Relaxed structures: UScS3

In UScS3, one Sc atom in 6 was replaced by Mn, Y or Cd. All runs used one cell of 30 atoms, in which the atoms and the lattice relaxed.

UScS3 (Cmcm), spin-polarized, relaxed in r2SCAN:
{"group": "Cmcm", "cell": {"a": 3.76, "b": 12.221, "c": 9.223}, "sites": [["S", "4c", 0, 0.4192, 0.75], ["S", "8f", 0, 0.1404, 0.5605], ["Sc", "4b", 0, 0.5, 0], ["U", "4c", 0, 0.2474, 0.25]]}

Mn substituting for Sc in UScS3 (Cmcm), 1 in 6, spin-polarized, relaxed in PBEsol:
{"group": "C2/m", "cell": {"a": 11.944, "b": 10.946, "c": 8.901, "beta": 90.31}, "sites": [["Mn", "2b", 0, 0.5, 0], ["S", "4i", 0.0822, 0.5, 0.7584], ["S", "4i", 0.143, 0, 0.0646], ["S", "4i", 0.1433, 0, 0.4357], ["S", "8j", 0.0866, 0.1649, 0.7504], ["S", "8j", 0.1423, 0.3335, 0.0609], ["S", "8j", 0.1425, 0.3334, 0.4362], ["Sc", "2d", 0, 0.5, 0.5], ["Sc", "4g", 0, 0.1676, 0], ["Sc", "4h", 0, 0.166, 0.5], ["U", "4i", 0.2467, 0.5, 0.2451], ["U", "8j", 0.2484, 0.3338, 0.749]]}

Mn substituting for Sc in UScS3 (Cmcm), 1 in 6, spin-polarized, relaxed in r2SCAN:
{"group": "C2/m", "cell": {"a": 12.2, "b": 11.318, "c": 9.17, "beta": 90.2}, "sites": [["Mn", "2b", 0, 0.5, 0], ["S", "4i", 0.0795, 0.5, 0.7542], ["S", "4i", 0.1408, 0, 0.0606], ["S", "4i", 0.141, 0, 0.4395], ["S", "8j", 0.0821, 0.1648, 0.7501], ["S", "8j", 0.1403, 0.333, 0.4399], ["S", "8j", 0.1414, 0.3309, 0.0602], ["Sc", "2d", 0, 0.5, 0.5], ["Sc", "4g", 0, 0.1686, 0], ["Sc", "4h", 0, 0.166, 0.5], ["U", "4i", 0.2497, 0.5, 0.2466], ["U", "8j", 0.2454, 0.334, 0.7504]]}

Y substituting for Sc in UScS3 (Cmcm), 1 in 6, spin-polarized, relaxed in PBEsol:
{"group": "C2/m", "cell": {"a": 12.1, "b": 10.911, "c": 9.17, "beta": 93.64}, "sites": [["S", "4i", 0.0928, 0.5, 0.748], ["S", "4i", 0.1378, 0, 0.4433], ["S", "4i", 0.1406, 0, 0.0847], ["S", "8j", 0.088, 0.1685, 0.7549], ["S", "8j", 0.1391, 0.3343, 0.4411], ["S", "8j", 0.1445, 0.3281, 0.0858], ["Sc", "2d", 0, 0.5, 0.5], ["Sc", "4g", 0, 0.1638, 0], ["Sc", "4h", 0, 0.168, 0.5], ["U", "4i", 0.25, 0, 0.727], ["U", "8j", 0.2461, 0.1665, 0.277], ["Y", "2b", 0, 0.5, 0]]}

Cd substituting for Sc in UScS3 (Cmcm), 1 in 6, spin-polarized, relaxed in PBEsol:
{"group": "C2/m", "cell": {"a": 12.122, "b": 11.004, "c": 8.919, "beta": 91.51}, "sites": [["Cd", "2b", 0, 0.5, 0], ["S", "4i", 0.0906, 0.5, 0.7513], ["S", "4i", 0.1408, 0, 0.4393], ["S", "4i", 0.1421, 0, 0.0695], ["S", "8j", 0.0879, 0.1669, 0.7521], ["S", "8j", 0.1404, 0.3341, 0.4362], ["S", "8j", 0.1492, 0.3274, 0.0635], ["Sc", "2d", 0, 0.5, 0.5], ["Sc", "4g", 0, 0.1653, 0], ["Sc", "4h", 0, 0.1666, 0.5], ["U", "4i", 0.2493, 0.5, 0.2528], ["U", "8j", 0.2495, 0.1664, 0.2615]]}

Cd substituting for Sc in UScS3 (Cmcm), 1 in 6, spin-polarized, relaxed in r2SCAN:
{"group": "C2/m", "cell": {"a": 12.283, "b": 11.365, "c": 9.196, "beta": 90.42}, "sites": [["Cd", "2b", 0, 0.5, 0], ["S", "4i", 0.0851, 0.5, 0.748], ["S", "4i", 0.1399, 0, 0.4406], ["S", "4i", 0.1404, 0, 0.0611], ["S", "8j", 0.0826, 0.1658, 0.7501], ["S", "8j", 0.1398, 0.3333, 0.439], ["S", "8j", 0.1449, 0.3264, 0.0608], ["Sc", "2d", 0, 0.5, 0.5], ["Sc", "4g", 0, 0.1678, 0], ["Sc", "4h", 0, 0.1662, 0.5], ["U", "4i", 0.2493, 0, 0.7548], ["U", "8j", 0.247, 0.3335, 0.7477]]}
